Crystal record: SrCaVO4 (I4mm)

The starting structure is that of Sr2VO4 (I4/mmm), with 1/2 of the Sr replaced by Ca in one ordered arrangement.

How was it computed?
Structure relaxed by PBE in a DFT program. Relaxed separately: the machine-learned potential MACE-MPA-0.

Computing times, on virtual CPUs of a shared Intel Xeon (Granite Rapids) server
Method | k-points | One run
PBE | 11×11×11 | 2.7 min on 2 CPUs
MACE-MPA-0 | n/a | under 1 s on 1 CPU
One run is the wall time to compute the 7-atom cell from scratch, at fixed geometry with those k-points, plus any analysis of its bands, orbitals and charges, which differs between methods.

A machine-learned potential finds that this structure, once disturbed, distorts and gains at least 5 meV per atom. The density of states is a broadened average over interpolated bands, and can be 20% or more from the value at the Fermi level itself. PBE often misses the gap of magnetic compounds like this one. Bulk SrCaVO4 was computed with parallel spins. At its relaxed geometry under PBE, the lower of two antiparallel starts ends within 15 meV per magnetic atom, so the true order is left open. The k-mesh alone can make changes of about 3% in the density of states, so its trend here is hardly resolved.

Where are the atoms?
The crystal is tetragonal, I4mm (No. 107), with a = 3.782 Å, c = 12.447 Å. Its sites are O 2a (0, 0, 0.1589), 2a (0, 0, 0.8352), 4b (0, 1/2, 0.0028); Ca 2a (0, 0, 0.6462); V 2a (0, 0, 0.0024); Sr 2a (0, 0, 0.3518).

What does the calculation predict?
Formation energy (eV/atom): PBE gives −2.754
Spin moment per atom (μB): PBE gives 0.12
Volume per atom (Å³): PBE gives 12.72, MACE-MPA-0 gives 13.13
Bulk modulus (GPa): MACE-MPA-0 gives 126
Density of states at E_F (states/eV per atom): PBE gives 0.32

It has no band gap in PBE, and the states at the Fermi level are mainly V d.

What is known of its stability?
At 0 K, MACE-MPA-0 finds it unstable, with imaginary vibration in a supercell of 56 atoms (down to 100i cm⁻¹).